NaKTl2Br4 (Cmmm)

This crystal was modelled from NaTl3Br4 (Cmmm) by replacing 33.3% of the Tl by K in an ordered pattern.

The geometry is from r2SCAN (our DFT code, 500 eV cutoff) under symmetry constraints. Single-point runs followed with the hybrid HSE06 (VASP). Values from PBEsol (our DFT code) and the machine-learned potential MACE-MPA-0 follow a separate relaxation.

Computing times, on virtual CPUs of a shared AMD EPYC server
Method | k-points | One run
r2SCAN (our DFT code) | 4×4×6 | 50 s on 1 CPU
PBEsol (our DFT code) | 4×4×6 | 29 s on 1 CPU
LAK (VASP) | 4×4×6 | not given
MS1 (VASP) | 4×4×6 | not given
DSH (VASP) | 2×2×3 | not given
HSE06 (VASP) | 2×2×3 | not given
MACE-MPA-0 | n/a | under 1 s on 1 CPU
One run is the wall time to compute the 8-atom cell from scratch, at fixed geometry with those k-points, plus any analysis of its bands, orbitals and charges, which differs between methods. One run of DSH (VASP) leaves out the run for its permittivity.

Spin-orbit coupling is left out of the properties listed below, though the crystal holds Tl. The formation energy's elemental references include the Br2 molecule.

Orthorhombic, Cmmm (No. 65), with a = 9.247 Å, b = 13.036 Å, c = 4.606 Å
Na 2a (0, 0, 0)
Br 4h (0.233, 0, 1/2), 4i (0, 0.2385, 0)
K 2b (0, 1/2, 0)
Tl 4f (1/4, 1/4, 1/2)

K has 6 Br at 3.38 to 3.41 Å; Na has 6 Br at 3.11 to 3.15 Å; Tl has 6 Br at 3.26 to 3.27 Å.

At 0 K, r2SCAN finds no imaginary vibration at the zone centre.

Property | Method and value
Band gap (eV) | r2SCAN gives 2.65, HSE06 gives 2.98, PBEsol gives 1.99
Formation energy (eV/atom) | r2SCAN gives −1.503, PBEsol gives −1.315, MACE-MPA-0 gives −1.390
Volume per atom (Å³) | r2SCAN gives 34.71, PBEsol gives 33.27, MACE-MPA-0 gives 36.33
Mean static permittivity | r2SCAN gives 11.0, PBEsol gives 11.9
Bulk modulus (GPa) | PBEsol gives 20, MACE-MPA-0 gives 18
Long-wavelength refractive index | r2SCAN gives 1.92, PBEsol gives 2.06
Shear modulus (GPa) | PBEsol gives 8, MACE-MPA-0 gives 7

In r2SCAN the gap is nearly direct; the valence edge is mainly Br p and Tl s; the conduction edge is mainly Tl p. The hybrid DSH in the program VASP disagrees on the band gap, giving 3.88 eV.